Relaxed structures: ZrTiGe2O8

One point defect at a time was put into ZrTiGe2O8: O vacancy (next to 2 Ge and 1 Zr); O vacancy (next to 1 Ge and 1 Ti); Ge vacancy (site 2 of 2). The perfect cell has 24 atoms. Its lattice was held, and the atoms relaxed.

A neutral O vacancy (next to 2 Ge and 1 Zr) in ZrTiGe2O8 (P2), 24-atom cell, relaxed in r2SCAN:
23
Lattice="-4.5556 0 -4.836 4.7171 0 -4.9848 4.6364 -5.3585 -0.0744" pbc="T T T"
O 1.414 -2.151 -9.093
O 3.556 -3.265 -8.361
O -0.689 -0.589 -8.225
Zr 2.434 -1.468 -7.397
Ti 4.738 -4.338 -7.306
O 6.131 -3.271 -6.529
O 1.346 -3.246 -6.52
O 1.015 -0.504 -6.305
O 3.507 -4.689 -5.919
O 3.521 -2.063 -5.717
Ge -0.241 -1.362 -5.139
Ge 2.364 -3.598 -4.966
Ge 4.752 -0.857 -4.954
Ge 6.976 -3.727 -4.929
O 1.239 -2.215 -4.223
O 1.281 -4.854 -4.018
O 6.047 -4.873 -3.909
O -0.79 -0.599 -3.474
O 3.406 -3.298 -3.398
Zr 2.237 -1.498 -2.668
Ti 4.707 -4.379 -2.62
O 0.939 -0.556 -1.496
O 3.52 -4.748 -0.904

A neutral O vacancy (next to 2 Ge and 1 Zr) in ZrTiGe2O8 (P2), 24-atom cell, relaxed in PBEsol:
23
Lattice="-4.5631 0 -4.8282 4.733 0 -4.9844 4.648 -5.343 -0.0781" pbc="T T T"
O 1.424 -2.16 -9.077
O 3.573 -3.253 -8.356
O -0.684 -0.584 -8.209
Zr 2.441 -1.454 -7.395
Ti 4.766 -4.314 -7.311
O 1.357 -3.23 -6.525
O 1.034 -0.487 -6.304
O 3.531 -4.699 -5.917
O 3.532 -2.07 -5.727
Ge -0.257 -1.343 -5.148
Ge 2.379 -3.594 -4.965
Ge 4.766 -0.864 -4.952
Ge 6.994 -3.726 -4.931
O 1.238 -2.219 -4.219
O 1.292 -4.855 -3.992
O 6.068 -4.887 -3.9
O -0.795 -0.589 -3.456
O 3.419 -3.274 -3.387
Zr 2.233 -1.474 -2.686
Ti 4.715 -4.362 -2.616
O 1.42 -3.247 -1.554
O 0.95 -0.544 -1.491
O 3.535 -4.741 -0.918

A neutral O vacancy (next to 1 Ge and 1 Ti) in ZrTiGe2O8 (P2), 24-atom cell, relaxed in r2SCAN:
23
Lattice="-4.5556 0 -4.836 4.7171 0 -4.9848 4.6364 -5.3585 -0.0744" pbc="T T T"
O 1.342 -2.162 -9.088
O 3.467 -3.336 -8.305
Ti 4.772 -4.41 -7.489
Zr 2.45 -1.556 -7.394
O 6.081 -3.371 -6.642
O 1.476 -3.346 -6.406
O 1.008 -0.61 -6.411
O 3.598 -4.864 -5.906
O 3.63 -2.101 -5.796
O -1.161 -2.165 -5.718
Ge 7.059 -3.572 -5.039
Ge -0.026 -0.889 -4.95
Ge 4.709 -0.866 -4.959
Ge 2.656 -3.604 -4.834
O 5.833 -4.732 -4.093
O 1.1 -2.054 -4.138
O 1.137 -4.904 -3.994
O 3.733 -0.698 -3.453
O -0.908 -0.466 -3.401
Zr 2.221 -1.597 -2.571
Ti 4.837 -4.362 -2.472
O 0.94 -0.518 -1.515
O 3.499 -4.799 -0.934

A neutral O vacancy (next to 1 Ge and 1 Ti) in ZrTiGe2O8 (P2), 24-atom cell, relaxed in PBEsol:
23
Lattice="-4.5631 0 -4.8282 4.733 0 -4.9844 4.648 -5.343 -0.0781" pbc="T T T"
O 1.356 -2.164 -9.072
O 3.483 -3.32 -8.298
Ti 4.786 -4.389 -7.478
Zr 2.469 -1.544 -7.385
O 6.104 -3.344 -6.652
O 1.478 -3.327 -6.414
O 1.027 -0.598 -6.41
O 3.597 -4.876 -5.931
O 3.649 -2.114 -5.806
O -1.139 -2.179 -5.73
Ge 7.079 -3.57 -5.044
Ge 4.72 -0.873 -4.959
Ge -0.003 -0.89 -4.94
Ge 2.644 -3.604 -4.812
O 5.84 -4.733 -4.089
O 1.138 -2.064 -4.125
O 1.142 -4.887 -3.983
O 3.745 -0.689 -3.451
O -0.91 -0.46 -3.399
Ti 4.833 -4.326 -2.475
Zr 2.234 -1.555 -2.543
O 0.934 -0.496 -1.514
O 3.498 -4.803 -0.955

A neutral Ge vacancy (site 2 of 2) in ZrTiGe2O8 (P2), 24-atom cell, spin-polarized, relaxed in r2SCAN:
23
Lattice="-4.5556 0 -4.836 4.7171 0 -4.9848 4.6364 -5.3585 -0.0744" pbc="T T T"
O 1.45 -2.195 -9.084
O -0.558 -0.478 -8.606
O 3.522 -3.217 -8.377
Ti 4.757 -4.219 -7.44
Zr 2.332 -1.404 -7.319
O 1.114 -3.046 -6.683
O 5.993 -3.217 -6.503
O 3.395 -5.008 -6.39
O 0.8 -0.478 -6.125
O 3.551 -2.215 -5.946
O -1.207 -2.195 -5.647
Ge 4.767 -1.319 -5.119
Ge 7.035 -3.63 -5.022
Ge 0.03 -1.319 -4.776
O 6.133 -4.846 -3.882
O 1.247 -2.215 -3.949
O 1.403 -5.008 -3.505
O -0.865 -0.489 -3.514
O 3.684 -3.046 -3.212
Zr 2.466 -1.404 -2.576
Ti 4.677 -4.415 -2.53
O 0.945 -0.489 -1.396
O 3.221 -4.846 -1.177

A neutral Ge vacancy (site 2 of 2) in ZrTiGe2O8 (P2), 24-atom cell, spin-polarized, relaxed in PBEsol:
23
Lattice="-4.5631 0 -4.8282 4.733 0 -4.9844 4.648 -5.343 -0.0781" pbc="T T T"
O 1.444 -2.2 -9.08
O 3.515 -3.194 -8.359
Ti 4.775 -4.204 -7.438
Zr 2.357 -1.403 -7.332
O 1.146 -3.016 -6.686
O 6.036 -3.194 -6.516
O 3.46 -5.042 -6.401
O 0.861 -0.462 -6.113
O 3.598 -2.238 -5.965
O -1.189 -2.2 -5.639
Ge 4.778 -1.276 -5.125
Ge 7.057 -3.658 -5.023
Ge 0.04 -1.276 -4.766
O 6.125 -4.864 -3.887
O 1.219 -2.238 -3.925
O 3.957 -0.462 -3.778
O 1.358 -5.042 -3.49
O -0.888 -0.453 -3.511
O 3.672 -3.016 -3.205
Zr 2.461 -1.403 -2.559
Ti 4.69 -4.363 -2.531
O 0.973 -0.453 -1.396
O 3.256 -4.864 -1.176
